Relaxed structures: Si2CGe

In Si2CGe, every Si atom was replaced by Sn or Pb. Each began in the structure of Si2CGe, and the atoms and the lattice relaxed within its symmetry.

Si2CGe (R3m), relaxed in HSE06:
{"group": "R3m", "cell": {"a": 3.453, "c": 35.181}, "sites": [["C", "3a", 0, 0, 0.2423], ["C", "3a", 0, 0, 0.5063], ["Ge", "3a", 0, 0, 0.7553], ["Ge", "3a", 0, 0, 0.9919], ["Si", "3a", 0, 0, 0.1886], ["Si", "3a", 0, 0, 0.4525], ["Si", "3a", 0, 0, 0.6888], ["Si", "3a", 0, 0, 0.9244]]}

Sn2CGe (R3m), relaxed in r2SCAN:
{"group": "R3m", "cell": {"a": 3.942, "c": 39.329}, "sites": [["C", "3a", 0, 0, 0.2439], ["C", "3a", 0, 0, 0.5055], ["Ge", "3a", 0, 0, 0.7545], ["Ge", "3a", 0, 0, 0.9936], ["Sn", "3a", 0, 0, 0.188], ["Sn", "3a", 0, 0, 0.4496], ["Sn", "3a", 0, 0, 0.6884], ["Sn", "3a", 0, 0, 0.9264]]}

Sn2CGe (R3m), relaxed in HSE06:
{"group": "R3m", "cell": {"a": 3.925, "c": 39.322}, "sites": [["C", "3a", 0, 0, 0.2438], ["C", "3a", 0, 0, 0.5056], ["Ge", "3a", 0, 0, 0.7545], ["Ge", "3a", 0, 0, 0.9934], ["Sn", "3a", 0, 0, 0.1881], ["Sn", "3a", 0, 0, 0.4498], ["Sn", "3a", 0, 0, 0.6884], ["Sn", "3a", 0, 0, 0.9263]]}

Pb2CGe (R3m), unstable to distortion according to a learned potential, relaxed in r2SCAN:
{"group": "R3m", "cell": {"a": 4.101, "c": 41.322}, "sites": [["C", "3a", 0, 0, 0.2442], ["C", "3a", 0, 0, 0.5053], ["Ge", "3a", 0, 0, 0.7541], ["Ge", "3a", 0, 0, 0.9933], ["Pb", "3a", 0, 0, 0.1881], ["Pb", "3a", 0, 0, 0.4501], ["Pb", "3a", 0, 0, 0.6887], ["Pb", "3a", 0, 0, 0.9262]]}

Pb2CGe (R3m), unstable to distortion according to a learned potential, relaxed in HSE06:
{"group": "R3m", "cell": {"a": 4.081, "c": 41.115}, "sites": [["C", "3a", 0, 0, 0.4949], ["C", "3a", 0, 0, 0.756], ["Ge", "3a", 0, 0, 0.0065], ["Ge", "3a", 0, 0, 0.2458], ["Pb", "3a", 0, 0, 0.0736], ["Pb", "3a", 0, 0, 0.3113], ["Pb", "3a", 0, 0, 0.5501], ["Pb", "3a", 0, 0, 0.8118]]}
